Relaxed structures: BaPtAuAs2

One point defect at a time was put into BaPtAuAs2: Pt-on-As antisite (5-fold site); Au vacancy; N interstitial. The perfect cell has 30 atoms. Its lattice was held, and the atoms relaxed.

BaPtAuAs2 (P4/nmm), relaxed in r2SCAN:
{"group": "P4/nmm", "origin": 2, "cell": {"a": 4.619, "c": 10.289}, "sites": [["As", "2b", 0.25, 0.75, 0.5], ["As", "2c", 0.25, 0.25, 0.1446], ["Au", "2a", 0.25, 0.75, 0], ["Ba", "2c", 0.25, 0.25, 0.7464], ["Pt", "2c", 0.25, 0.25, 0.3922]]}

BaPtAuAs2 (P4/nmm), relaxed in PBEsol:
{"group": "P4/nmm", "origin": 2, "cell": {"a": 4.56, "c": 10.224}, "sites": [["As", "2b", 0.25, 0.75, 0.5], ["As", "2c", 0.25, 0.25, 0.1433], ["Au", "2a", 0.25, 0.75, 0], ["Ba", "2c", 0.25, 0.25, 0.7456], ["Pt", "2c", 0.25, 0.25, 0.3893]]}

A neutral Pt-on-As antisite (5-fold site) in BaPtAuAs2 (P4/nmm), 30-atom cell, relaxed in r2SCAN:
{"group": "Cmm2", "cell": {"a": 6.532, "b": 19.597, "c": 10.289}, "sites": [["As", "2a", 0, 0, 0.1403], ["As", "4c", 0.25, 0.25, 0.5], ["As", "4e", 0, 0.171, 0.8512], ["As", "4e", 0, 0.3341, 0.1424], ["As", "8f", 0.2491, 0.0829, 0.4984], ["Au", "4c", 0.25, 0.25, 0.9949], ["Au", "8f", 0.2364, 0.0883, 0.0068], ["Ba", "2a", 0, 0, 0.7525], ["Ba", "2b", 0, 0.5, 0.2475], ["Ba", "4e", 0, 0.1686, 0.2556], ["Ba", "4e", 0, 0.3375, 0.7477], ["Pt", "2a", 0, 0, 0.3923], ["Pt", "2b", 0, 0.5, 0.6009], ["Pt", "2b", 0, 0.5, 0.8691], ["Pt", "4e", 0, 0.1672, 0.6042], ["Pt", "4e", 0, 0.3338, 0.3922]]}

A neutral Pt-on-As antisite (5-fold site) in BaPtAuAs2 (P4/nmm), 30-atom cell, relaxed in PBEsol:
{"group": "Cmm2", "cell": {"a": 6.449, "b": 19.348, "c": 10.224}, "sites": [["As", "2b", 0, 0.5, 0.1393], ["As", "4c", 0.25, 0.25, 0.4995], ["As", "4e", 0, 0.1661, 0.1414], ["As", "4e", 0, 0.3287, 0.8524], ["As", "8f", 0.2495, 0.4172, 0.4986], ["Au", "4c", 0.25, 0.25, 0.9973], ["Au", "8f", 0.2356, 0.4114, 0.0051], ["Ba", "2a", 0, 0, 0.2474], ["Ba", "2b", 0, 0.5, 0.7517], ["Ba", "4e", 0, 0.1627, 0.7472], ["Ba", "4e", 0, 0.3318, 0.2563], ["Pt", "2a", 0, 0, 0.6064], ["Pt", "2a", 0, 0, 0.8711], ["Pt", "2b", 0, 0.5, 0.3883], ["Pt", "4e", 0, 0.1662, 0.3891], ["Pt", "4e", 0, 0.3328, 0.6072]]}

A neutral Au vacancy in BaPtAuAs2 (P4/nmm), 30-atom cell, relaxed in r2SCAN:
{"group": "C222", "cell": {"a": 6.532, "b": 19.597, "c": 10.289}, "sites": [["As", "2c", 0, 0.5, 0.5], ["As", "2d", 0, 0, 0.5], ["As", "4h", 0, 0.1662, 0.5], ["As", "4h", 0, 0.3328, 0.5], ["As", "4k", 0.25, 0.25, 0.8547], ["As", "8l", 0.2345, 0.4125, 0.1428], ["Au", "2b", 0, 0.5, 0], ["Au", "4g", 0, 0.1568, 0], ["Au", "4g", 0, 0.3277, 0], ["Ba", "4k", 0.25, 0.25, 0.2531], ["Ba", "8l", 0.2436, 0.0806, 0.7526], ["Pt", "4k", 0.25, 0.25, 0.6097], ["Pt", "8l", 0.2465, 0.4159, 0.3923]]}

A neutral Au vacancy in BaPtAuAs2 (P4/nmm), 30-atom cell, relaxed in PBEsol:
{"group": "C222", "cell": {"a": 6.449, "b": 19.348, "c": 10.224}, "sites": [["As", "2c", 0, 0.5, 0.5], ["As", "2d", 0, 0, 0.5], ["As", "4h", 0, 0.1659, 0.5], ["As", "4h", 0, 0.333, 0.5], ["As", "4k", 0.25, 0.25, 0.8558], ["As", "8l", 0.2368, 0.4129, 0.1407], ["Au", "2b", 0, 0.5, 0], ["Au", "4g", 0, 0.1614, 0], ["Au", "4g", 0, 0.3286, 0], ["Ba", "4k", 0.25, 0.25, 0.2545], ["Ba", "8l", 0.244, 0.0809, 0.7518], ["Pt", "4k", 0.25, 0.25, 0.6117], ["Pt", "8l", 0.2466, 0.4161, 0.3886]]}

A neutral N interstitial in BaPtAuAs2 (P4/nmm), 30-atom cell, relaxed in r2SCAN:
31
Lattice="-4.619 -4.619 0 0 0 -10.289 9.238 -4.619 0" pbc="T T T"
Au 4.525 -8.96 -10.268
Au 2.242 -6.825 -10.188
Au 2.515 -2.523 -10.189
Au 4.753 -4.606 -10.136
As 0.012 -2.227 -9.545
As 4.428 -6.843 -8.709
As 4.635 -2.377 -8.691
N -0.66 -2.579 -7.955
Ba -2.318 -4.56 -7.69
Ba 7.005 -4.778 -7.635
Ba 2.135 -4.53 -7.609
Pt 4.582 -6.926 -6.212
Pt 4.562 -2.289 -6.199
Pt -0.014 -2.28 -6.005
As 2.256 -6.934 -5.163
As 4.556 -4.606 -5.166
As 4.607 -9.225 -5.041
As 6.826 -6.915 -5.025
As -0.049 -4.644 -5.038
As 2.254 -2.272 -5.029
Pt -2.331 -4.578 -3.955
Pt 2.266 -4.642 -4.022
Pt 6.859 -4.595 -4.027
Ba 4.476 -6.869 -2.677
Ba 4.587 -2.386 -2.657
Ba -0.012 -2.269 -2.509
As 2.258 -4.62 -1.489
As 6.923 -4.568 -1.491
As -2.306 -4.541 -1.452
Au 6.517 -6.876 -0.291
Au -0.07 -4.966 -0.213

A neutral N interstitial in BaPtAuAs2 (P4/nmm), 30-atom cell, relaxed in PBEsol:
31
Lattice="-4.5604 -4.5604 0 0 0 -10.2237 9.1208 -4.5604 0" pbc="T T T"
Au 2.46 -2.314 -10.181
Au 2.196 -6.838 -10.149
Au 4.587 -4.556 -10.136
As -0.063 -2.269 -9.502
As 4.373 -6.766 -8.673
As 4.566 -2.349 -8.652
N -0.764 -2.461 -7.88
Ba 6.897 -4.704 -7.595
Ba -2.301 -4.512 -7.618
Ba 2.147 -4.48 -7.577
Pt 4.528 -6.841 -6.199
Pt 4.511 -2.259 -6.186
Pt -0.013 -2.268 -6.002
As 2.236 -6.837 -5.121
As 4.515 -4.547 -5.122
As 4.547 -9.108 -5.015
As 6.743 -6.836 -4.986
As -0.034 -4.582 -5.002
As 2.236 -2.262 -4.997
Pt 2.258 -4.58 -3.952
Pt 6.784 -4.534 -3.969
Pt -2.302 -4.538 -3.906
Ba 4.443 -6.791 -2.653
Ba 4.544 -2.33 -2.634
Ba -0.022 -2.264 -2.508
As 6.835 -4.522 -1.466
As -2.281 -4.545 -1.432
As 2.284 -4.546 -1.442
Au 6.463 -6.789 -0.225
Au 0.014 -4.843 -0.139
Au 4.516 -8.86 -0.044
